Computed properties of FeCuO3 (R-3)

The starting structure is a calculated one, made by putting other elements into a structure from the Materials Project or the Crystallography Open Database and relaxing it with the learned potential PET-OMat.

PBEsol: plane-wave DFT (our DFT code), gave the structure
PET-OMat-S: machine-learned potential, relaxed for itself
optPBE-vdW: plane-wave DFT (VASP), relaxed for itself

Computing times, on virtual CPUs of a shared AMD EPYC server
Method | k-points | One run
PBEsol (our DFT code) | 8×8×8 | 2.3 min on 1 CPU
optPBE-vdW (VASP) | 8×8×8 | not given
r2SCAN (GPAW) | 8×8×8 | not given
HSE06 (VASP) | 5×5×5 | not given
PET-OMat-S | n/a | under 1 s on 1 CPU
PBEsol+DMFT (w2dynamics) | 8×8×8 | not given
One run is the wall time to compute the 10-atom cell from scratch, at fixed geometry with those k-points, plus any analysis of its bands, orbitals and charges, which differs between methods. DMFT's k-points and times are for primitive cells, which can have fewer atoms, and one run covers its bands and all the iterations of its loop.

optPBE-vdW is a nonlocal van der Waals functional whose exchange was fitted to molecular dimers. optPBE-vdW typically makes a semiconductor's gap 1.0 eV too narrow. Bulk FeCuO3 was computed with one antiparallel order, which can lower its symmetry. At its relaxed geometry under PBEsol, the parallel order ends about 55 meV per magnetic atom higher, and no other order was tried.

Method | Band gap (eV) | Formation energy (eV/atom) | Volume per atom (Å³) | Bulk modulus (GPa)
PBEsol | 0.02 | −1.031 | 9.17 | 189
PET-OMat-S | n/a | n/a | 10.18 | 175
optPBE-vdW | 0.00 | −1.148 | 9.71 | n/a

The PBEsol gap is so narrow that the bands may be crossed or inverted. The hybrid HSE06 in our DFT code has no result, as its electronic state failed the program's own checks. The hybrid HISS in our DFT code has no result, as its electronic state failed the program's own checks. Dynamical mean-field theory (PBEsol+DMFT in w2dynamics; U = 9.4 eV and J = 0.98 eV on Cu d; U = 7.2 eV and J = 0.82 eV on Fe d; a static U of 8 eV on O p) describes the paramagnet at 600 K. Such results depend on U and J, and some true Mott insulators stay metals. The paramagnet is a bad metal, in which d electrons of Fe scatter too strongly to form quasiparticles, so it has no mass enhancement. It has unscreened d moments of up to 2.0 μB.

At 0 K, PBEsol finds no imaginary vibration at the zone centre.

The crystal is trigonal (R-3). Its primitive cell in fractional coordinates:
a, b, c = 5.318, 5.318, 5.318 Å; α, β, γ = 54.12°, 54.12°, 54.12°
O 0.5519 0.9368 0.2819
O 0.4481 0.0631 0.7181
O 0.9368 0.2819 0.5519
O 0.0631 0.7181 0.4481
O 0.2819 0.5519 0.9368
O 0.7181 0.4481 0.0631
Fe 0.6569 0.6569 0.6569
Fe 0.3431 0.3431 0.3431
Cu 0.8605 0.8605 0.8605
Cu 0.1395 0.1395 0.1395